Relaxed structures: CaTiO3

The amount of Mo in CaTiO3 was varied, by putting it in place of one Ti atom in cells of 40 and 20 atoms. In each cell the atoms and the lattice relaxed.

Mo substituting for Ti in CaTiO3 (Pnma), 12.5% Mo, spin-polarized, relaxed in r2SCAN:
{"group": "P-1", "cell": {"a": 7.65, "b": 7.681, "c": 9.342, "alpha": 113.76, "beta": 113.73, "gamma": 90.98}, "sites": [["Ca", "2i", 0.1006, 0.6372, 0.7469], ["Ca", "2i", 0.1093, 0.1538, 0.7494], ["Ca", "2i", 0.3961, 0.3541, 0.2536], ["Ca", "2i", 0.405, 0.8567, 0.2521], ["Mo", "1a", 0, 0, 0], ["O", "2i", 0.0198, 0.3098, 0.5406], ["O", "2i", 0.0647, 0.2768, 0.043], ["O", "2i", 0.075, 0.0978, 0.253], ["O", "2i", 0.1552, 0.6755, 0.2514], ["O", "2i", 0.231, 0.5219, 0.9594], ["O", "2i", 0.2313, 0.0209, 0.5419], ["O", "2i", 0.2702, 0.9789, 0.0421], ["O", "2i", 0.2713, 0.4822, 0.462], ["O", "2i", 0.3461, 0.8281, 0.7506], ["O", "2i", 0.4218, 0.4035, 0.75], ["O", "2i", 0.4385, 0.2297, 0.9603], ["O", "2i", 0.4777, 0.189, 0.4587], ["Ti", "1c", 0, 0.5, 0], ["Ti", "1d", 0.5, 0, 0], ["Ti", "1e", 0.5, 0.5, 0], ["Ti", "2i", 0.2491, 0.249, 0.5001], ["Ti", "2i", 0.2505, 0.7501, 0.4996]]}

Mo substituting for Ti in CaTiO3 (Pnma), 12.5% Mo, spin-polarized, relaxed in PBEsol (doubtful):
{"group": "P-1", "cell": {"a": 7.632, "b": 7.634, "c": 9.304, "alpha": 113.69, "beta": 113.73, "gamma": 91.11}, "sites": [["Ca", "2i", 0.1013, 0.6372, 0.746], ["Ca", "2i", 0.1086, 0.1551, 0.7478], ["Ca", "2i", 0.3977, 0.3523, 0.2536], ["Ca", "2i", 0.406, 0.8555, 0.2522], ["Mo", "1a", 0, 0, 0], ["O", "2i", 0.0203, 0.3109, 0.5399], ["O", "2i", 0.0628, 0.2707, 0.0411], ["O", "2i", 0.075, 0.0956, 0.2493], ["O", "2i", 0.1544, 0.6746, 0.2501], ["O", "2i", 0.2288, 0.0205, 0.5407], ["O", "2i", 0.2302, 0.5217, 0.959], ["O", "2i", 0.2694, 0.9784, 0.0414], ["O", "2i", 0.271, 0.4798, 0.4589], ["O", "2i", 0.3466, 0.8257, 0.7496], ["O", "2i", 0.4224, 0.4045, 0.7496], ["O", "2i", 0.4371, 0.2289, 0.9586], ["O", "2i", 0.4783, 0.1874, 0.459], ["Ti", "1c", 0, 0.5, 0], ["Ti", "1d", 0.5, 0, 0], ["Ti", "1e", 0.5, 0.5, 0], ["Ti", "2i", 0.2492, 0.2509, 0.5007], ["Ti", "2i", 0.2517, 0.7512, 0.5]]}

Mo substituting for Ti in CaTiO3 (Pnma), 25% Mo, relaxed in r2SCAN:
20
Lattice="-0.0019 0.0008 5.3838 5.4791 -0.0019 -0.0019 -0.0026 7.6655 0.0012" pbc="T T T"
Mo 0 0 0
Ca 2.967 1.963 0.041
Ti -0.001 3.833 0.001
O 0.097 5.745 0.407
O 1.596 0.306 1.111
O 1.591 3.531 1.12
O 4.338 0.304 1.578
O 4.332 3.528 1.57
O 2.845 5.746 2.28
Ca 0.248 1.961 2.645
Ti 2.739 -0.001 2.691
Ti 2.737 3.832 2.692
Ca 5.227 5.704 2.738
O 2.63 1.919 3.103
O 1.143 4.136 3.813
O 1.137 7.36 3.805
O 3.884 4.133 4.263
O 3.879 7.358 4.272
O 5.378 1.919 4.976
Ca 2.507 5.702 5.342

Mo substituting for Ti in CaTiO3 (Pnma), 25% Mo, relaxed in PBEsol:
20
Lattice="-0.0012 0.0001 5.3568 5.4628 -0.0025 -0.0012 -0.0035 7.6335 0.0002" pbc="T T T"
Mo 0 0 0
Ca 2.967 1.956 0.042
Ti -0.002 3.817 0
O 0.098 5.723 0.41
O 1.592 0.309 1.104
O 1.591 3.512 1.108
O 4.327 0.307 1.57
O 4.324 3.507 1.568
O 2.841 5.722 2.262
Ca 0.258 1.954 2.628
Ti 2.731 -0.001 2.678
Ti 2.729 3.816 2.678
Ca 5.2 5.677 2.728
O 2.617 1.909 3.093
O 1.134 4.124 3.788
O 1.131 7.324 3.785
O 3.867 4.119 4.248
O 3.866 7.322 4.252
O 5.36 1.908 4.945
Ca 2.491 5.675 5.314
